Relaxed structures: WSiC2

In WSiC2, one Si atom in 7 was replaced by B, Al or Ga. All runs used one cell of 28 atoms, in which the atoms and the lattice relaxed.

B substituting for Si in WSiC2 (R3m), 1 in 7, relaxed in r2SCAN:
{"group": "R3", "cell": {"a": 8.154, "c": 16.562}, "sites": [["B", "3a", 0, 0, 0.4862], ["C", "3a", 0, 0, 0.3831], ["C", "3a", 0, 0, 0.8483], ["C", "9b", 0.0442, 0.2214, 0.5156], ["C", "9b", 0.054, 0.239, 0.0324], ["C", "9b", 0.1456, 0.7186, 0.8491], ["C", "9b", 0.1463, 0.7102, 0.3647], ["Si", "9b", 0.0533, 0.2434, 0.1521], ["Si", "9b", 0.1419, 0.718, 0.4838], ["W", "3a", 0, 0, 0.977], ["W", "9b", 0.0457, 0.2447, 0.6428], ["W", "9b", 0.152, 0.7065, 0.9781]]}

Al substituting for Si in WSiC2 (R3m), 1 in 7, relaxed in r2SCAN:
{"group": "R3", "cell": {"a": 8.293, "c": 16.575}, "sites": [["Al", "3a", 0, 0, 0.4887], ["C", "3a", 0, 0, 0.3585], ["C", "3a", 0, 0, 0.85], ["C", "9b", 0.0399, 0.2355, 0.0316], ["C", "9b", 0.0503, 0.253, 0.5193], ["C", "9b", 0.1316, 0.7169, 0.3682], ["C", "9b", 0.1415, 0.71, 0.8499], ["Si", "9b", 0.0434, 0.2361, 0.1497], ["Si", "9b", 0.1419, 0.7129, 0.4848], ["W", "3a", 0, 0, 0.9797], ["W", "9b", 0.0432, 0.2174, 0.6424], ["W", "9b", 0.1457, 0.7224, 0.9784]]}

Ga substituting for Si in WSiC2 (R3m), 1 in 7, relaxed in r2SCAN:
{"group": "R3", "cell": {"a": 8.296, "c": 16.622}, "sites": [["C", "3a", 0, 0, 0.2135], ["C", "3a", 0, 0, 0.707], ["C", "9b", 0.04, 0.2358, 0.8888], ["C", "9b", 0.0507, 0.2556, 0.3771], ["C", "9b", 0.1317, 0.7183, 0.2254], ["C", "9b", 0.1412, 0.7098, 0.7068], ["Ga", "3a", 0, 0, 0.3489], ["Si", "9b", 0.0432, 0.2354, 0.0065], ["Si", "9b", 0.1419, 0.7124, 0.3415], ["W", "3a", 0, 0, 0.837], ["W", "9b", 0.0441, 0.2179, 0.5001], ["W", "9b", 0.1456, 0.7225, 0.8351]]}

Ga substituting for Si in WSiC2 (R3m), 1 in 7, relaxed in PBEsol:
{"group": "R3", "cell": {"a": 8.251, "c": 16.636}, "sites": [["C", "3a", 0, 0, 0.2142], ["C", "3a", 0, 0, 0.7079], ["C", "9b", 0.0412, 0.2372, 0.8893], ["C", "9b", 0.0507, 0.2541, 0.3775], ["C", "9b", 0.1349, 0.719, 0.2252], ["C", "9b", 0.1413, 0.7102, 0.7069], ["Ga", "3a", 0, 0, 0.3461], ["Si", "9b", 0.0438, 0.2358, 0.0068], ["Si", "9b", 0.1424, 0.7124, 0.3416], ["W", "3a", 0, 0, 0.8362], ["W", "9b", 0.0464, 0.2248, 0.5006], ["W", "9b", 0.1439, 0.7204, 0.834]]}
